Crystal record: Mo2Ta2TiSe10 (P3m1)

This crystal was built from Hf2Ta2TiSe10 (P3m1; itself made from HfSe2 by substitution) by replacing Hf by Mo.

How was it computed?
We optimised the atoms and lattice with plane-wave rev-vdW-DF2 in VASP, keeping the symmetry.

Computing times, on virtual CPUs of a shared server
Method | k-points | One run
rev-vdW-DF2 (VASP) | 10×10×1 | 2.8 min on 8 CPUs
One run is the wall time to compute the 15-atom cell from scratch, at fixed geometry with those k-points, plus any analysis of its bands, orbitals and charges, which differs between methods.

A machine-learned potential finds that this structure, once disturbed, distorts and gains at least 55 meV per atom. The density of states is a broadened average over interpolated bands, and can be 20% or more from the value at the Fermi level itself.

Where are the atoms?
The crystal is trigonal (P3m1). Its primitive cell in POSCAR format:
Mo2Ta2TiSe10
1.0
3.4168 0 0
-1.7084 2.959 0
0 0 31.2019
Ti Se Mo Ta
1 10 2 2
Direct
0 0 0.3989
0.6667 0.3333 0.1494
0.3333 0.6667 0.0551
0.6667 0.3333 0.3478
0.3333 0.6667 0.2551
0.6667 0.3333 0.5442
0.3333 0.6667 0.4499
0.6667 0.3333 0.7468
0.3333 0.6667 0.6525
0.6667 0.3333 0.9467
0.3333 0.6667 0.8526
0 0 0.2023
0 0 0.7997
0 0 0.0009
0 0 0.5983

What does the calculation predict?
Property | rev-vdW-DF2
Formation energy (eV/atom) | −0.716
Volume per atom (Å³) | 21.03
Density of states within 0.4 eV of E_F (states/eV per atom) | 0.49

It has no band gap in rev-vdW-DF2, and the states at the Fermi level are mainly Ta d, Se p and Mo d.